Relaxed structures: In2GaP3

Shear strain was applied to In2GaP3 between [010] and [001]. The strain is the decrease of the right angle between them, in hundredths of a radian. Indices refer to the conventional cell of the ordered crystal (Imm2). On the cubic axes of the simpler crystal in which Ga and In aren't told apart, [001] is of the type <100> and [010] is of the type <110>. Only the atoms relaxed in the strained cells.

In2GaP3 (Imm2), relaxed in PBE+D3 (Quantum ESPRESSO):
{"group": "Imm2", "cell": {"a": 4.066, "b": 12.218, "c": 5.777}, "sites": [["Ga", "2a", 0, 0, 0.0013], ["In", "4d", 0, 0.3361, 0.0003], ["P", "2b", 0, 0.5, 0.2756], ["P", "4d", 0, 0.159, 0.2363]]}

In2GaP3 (Imm2), +2.25% shear strain between [010] and [001], relaxed in PBEsol (our DFT code):
{"group": "Cm", "cell": {"a": 13.322, "b": 4.043, "c": 5.744, "beta": 114.25}, "sites": [["Ga", "2a", 0.4994, 0.5, 0.9984], ["In", "2a", 0.163, 0.5, 0.6622], ["In", "2a", 0.335, 0, 0.3352], ["P", "2a", 0.0007, 0.5, 0.2248], ["P", "2a", 0.1598, 0, 0.9234], ["P", "2a", 0.3421, 0.5, 0.6061]]}

In2GaP3 (Imm2), +2.25% shear strain between [010] and [001], relaxed in r2SCAN (our DFT code):
{"group": "Cm", "cell": {"a": 13.375, "b": 4.058, "c": 5.772, "beta": 114.27}, "sites": [["Ga", "2a", 0.4995, 0.5, 0.998], ["In", "2a", 0.163, 0.5, 0.6623], ["In", "2a", 0.335, 0, 0.3353], ["P", "2a", 0.0007, 0.5, 0.2245], ["P", "2a", 0.1596, 0, 0.9234], ["P", "2a", 0.3422, 0.5, 0.6065]]}

In2GaP3 (Imm2), +4.5% shear strain between [010] and [001], relaxed in PBEsol (our DFT code):
{"group": "Cm", "cell": {"a": 13.206, "b": 4.043, "c": 5.745, "beta": 113.18}, "sites": [["Ga", "2a", 0.4989, 0.5, 0.998], ["In", "2a", 0.162, 0.5, 0.6609], ["In", "2a", 0.334, 0, 0.3348], ["P", "2a", 0.0014, 0.5, 0.2254], ["P", "2a", 0.1607, 0, 0.9239], ["P", "2a", 0.343, 0.5, 0.6071]]}

In2GaP3 (Imm2), +4.5% shear strain between [010] and [001], relaxed in r2SCAN (our DFT code):
{"group": "Cm", "cell": {"a": 13.259, "b": 4.058, "c": 5.773, "beta": 113.2}, "sites": [["Ga", "2a", 0.499, 0.5, 0.9977], ["In", "2a", 0.1621, 0.5, 0.661], ["In", "2a", 0.334, 0, 0.335], ["P", "2a", 0.0013, 0.5, 0.225], ["P", "2a", 0.1605, 0, 0.9238], ["P", "2a", 0.3431, 0.5, 0.6075]]}

In2GaP3 (Imm2), +6.75% shear strain between [010] and [001], relaxed in PBEsol (our DFT code):
{"group": "Cm", "cell": {"a": 13.091, "b": 4.043, "c": 5.747, "beta": 112.11}, "sites": [["Ga", "2a", 0.4983, 0.5, 0.9976], ["In", "2a", 0.161, 0.5, 0.6596], ["In", "2a", 0.3329, 0, 0.3345], ["P", "2a", 0.0022, 0.5, 0.2259], ["P", "2a", 0.1616, 0, 0.9242], ["P", "2a", 0.344, 0.5, 0.608]]}

In2GaP3 (Imm2), +6.75% shear strain between [010] and [001], relaxed in PBE+D3 (Quantum ESPRESSO):
{"group": "Cm", "cell": {"a": 13.165, "b": 4.066, "c": 5.781, "beta": 112.12}, "sites": [["Ga", "2a", 0.4984, 0.5, 0.9976], ["In", "2a", 0.1609, 0.5, 0.6595], ["In", "2a", 0.3329, 0, 0.3347], ["P", "2a", 0.0021, 0.5, 0.2262], ["P", "2a", 0.1618, 0, 0.9241], ["P", "2a", 0.3438, 0.5, 0.6078]]}

In2GaP3 (Imm2), +6.75% shear strain between [010] and [001], relaxed in r2SCAN (our DFT code):
{"group": "Cm", "cell": {"a": 13.143, "b": 4.058, "c": 5.775, "beta": 112.13}, "sites": [["Ga", "2a", 0.4984, 0.5, 0.9974], ["In", "2a", 0.1611, 0.5, 0.6598], ["In", "2a", 0.333, 0, 0.3347], ["P", "2a", 0.002, 0.5, 0.2255], ["P", "2a", 0.1614, 0, 0.9242], ["P", "2a", 0.344, 0.5, 0.6084]]}

In2GaP3 (Imm2), +6.75% shear strain between [010] and [001], relaxed in LDA (CP2K):
{"group": "Cm", "cell": {"a": 13.009, "b": 4.016, "c": 5.711, "beta": 112.11}, "sites": [["Ga", "2a", 0.4983, 0.5, 0.9978], ["In", "2a", 0.1611, 0.5, 0.6595], ["In", "2a", 0.3329, 0, 0.3344], ["P", "2a", 0.0021, 0.5, 0.2259], ["P", "2a", 0.1616, 0, 0.9242], ["P", "2a", 0.3441, 0.5, 0.6082]]}
